Computed properties of PdInAu2Sn2 (R3m)

This crystal was derived from AgInAu2Sn2 (R3m; itself made from AuIn2 by substitution) by replacing Ag by Pd.

Method
Structure relaxed by r2SCAN in our DFT code. Relaxed separately: PBEsol (our DFT code).

Computing times, on virtual CPUs of a shared AMD EPYC server
Method | k-points | One run
r2SCAN (our DFT code) | 9×9×9 | 1.9 min on 1 CPU
PBEsol (our DFT code) | 9×9×9 | 56 s on 1 CPU
r2SCAN (our DFT code, second run) | 9×9×9 | 74 s on 1 CPU
mBEEF (VASP) | 9×9×9 | not given
HSE06 (our DFT code) | 7×7×7 | 66 s on 6 CPUs
HSEsol (our DFT code) | 7×7×7 | 78 s on 6 CPUs
One run is the wall time to compute the 6-atom cell from scratch, at fixed geometry with those k-points, plus any analysis of its bands, orbitals and charges, which differs between methods.

A machine-learned potential finds that this structure, once disturbed, distorts and gains at least 13 meV per atom. The plasma energy is the unscreened one, from the bands' slopes on the Fermi surface, which was sampled on a fine grid of its own, and not on the k-mesh. It is not the plasmon's energy, which is shifted by transitions between bands. Among metals that have been measured, Drude fits to optical data mostly come within 10% of such values for simple and noble metals. They are up to about 40% lower for transition metals and their compounds, and lower still for strongly correlated ones. The mean over directions is a root mean square. Spin-orbit coupling can matter with Au: in tests on metals with 5d elements, it lowered the plasma energy by 5% typically and 17% at most. The product ρλ of resistivity and mean free path follows from the Fermi surface alone, which was sampled on a fine grid of its own, and not on the k-mesh. It assumes one mean free path λ for all electrons, and gives neither ρ nor λ by itself. The smaller it is, the less resistivity a thin film's or wire's surfaces add. As a guide to real films it is rough: among metals that have been measured, fits to resistivity against thickness match it for some, and are larger for most, at times tenfold. The mean over directions is a harmonic one. Spin-orbit coupling can matter with Au: in tests on W and Pt, it raised ρλ by 10 to 25%.

Structure
data_PdInAu2Sn2
_symmetry_space_group_name_H-M 'R3m'
_symmetry_Int_Tables_number 160
_cell_length_a 4.508
_cell_length_b 4.508
_cell_length_c 23.045
_cell_angle_alpha 90
_cell_angle_beta 90
_cell_angle_gamma 120
loop_
_atom_site_label
_atom_site_fract_x
_atom_site_fract_y
_atom_site_fract_z
Pd1 0 0 0.1188
In1 0 0 0.6256
Sn1 0 0 0.8667
Sn2 0 0 0.3868
Au1 0 0 0.9972
Au2 0 0 0.5048

Stability
At 0 K, the machine-learned potential MACE-MPA-0 finds a vibration that is very soft or unstable.

Properties
Method | Formation energy (eV/atom) | Volume per atom (Å³) | Drude plasma energy (mean over directions), in eV | Resistivity times mean free path, ρλ (mean over directions), in 10⁻¹⁶ Ω m²
r2SCAN | −0.188 | 22.53 | 6.42 | 11.8
PBEsol | −0.204 | 22.12 | 6.22 | 12.0

It has no band gap in r2SCAN. It has none in HSE06 or HSEsol either.